Relaxed structures: PuIr2Si2

The amount of Ga in PuIr2Si2 was varied, by putting it in place of one Si atom (4-fold site) in cells of 20 and 10 atoms. In each cell the atoms and the lattice relaxed.

Ga substituting for Si (4-fold site) in PuIr2Si2 (P4/nmm), 12.5% Ga, spin-polarized, not the ground state, relaxed in PBEsol:
{"group": "I-42m", "cell": {"a": 5.778, "c": 19.865}, "sites": [["Ga", "2a", 0, 0, 0], ["Ir", "4d", 0, 0.5, 0.25], ["Ir", "4e", 0, 0, 0.2501], ["Ir", "8i", 0.2429, 0.2429, 0.4334], ["Pu", "8i", 0.2499, 0.2499, 0.6228], ["Si", "2b", 0, 0, 0.5], ["Si", "4c", 0, 0.5, 0], ["Si", "8i", 0.2496, 0.2496, 0.8145]]}

Ga substituting for Si (4-fold site) in PuIr2Si2 (P4/nmm), 25% Ga, spin-polarized, not the ground state, relaxed in PBEsol:
10
Lattice="2.883 0 2.883 2.883 0 -2.883 0 10.0458 0" pbc="T T T"
Pu 1.442 2.547 -1.442
Ir 1.442 6.413 -1.442
Si 1.442 8.767 -1.442
Ir 0 0 0
Ir 2.883 0 0
Si 0 5.023 0
Ga 2.883 5.023 0
Si 1.442 1.279 1.442
Ir 1.442 3.633 1.442
Pu 1.442 7.498 1.442
